Relaxed structures: Pb5S3Se2

In Pb5S3Se2, every Pb atom was replaced by Zn, Ge or Sn. Each began in the structure of Pb5S3Se2, and the atoms and the lattice relaxed within its symmetry.

Zn5S3Se2 (Imm2), unstable to distortion according to a learned potential, relaxed in PBE (VASP):
{"group": "Imm2", "cell": {"a": 3.518, "b": 17.721, "c": 6.127}, "sites": [["S", "2b", 0, 0.5, 0.5327], ["S", "4d", 0, 0.0967, 0.5333], ["Se", "4d", 0, 0.3005, 0.5314], ["Zn", "2b", 0, 0.5, 0.9174], ["Zn", "4d", 0, 0.0957, 0.917], ["Zn", "4d", 0, 0.3072, 0.9322]]}

Sn5S3Se2 (Imm2), held on the lattice of Pb5S3Se2, relaxed in PBE (VASP):
{"group": "Imm2", "cell": {"a": 4.302, "b": 21.537, "c": 6.11}, "sites": [["S", "2b", 0, 0.5, 0.4362], ["S", "4d", 0, 0.0976, 0.5203], ["Se", "4d", 0, 0.2975, 0.4624], ["Sn", "2b", 0, 0.5, 0.0034], ["Sn", "4d", 0, 0.0965, 0.9481], ["Sn", "4d", 0, 0.3022, 0.9885]]}
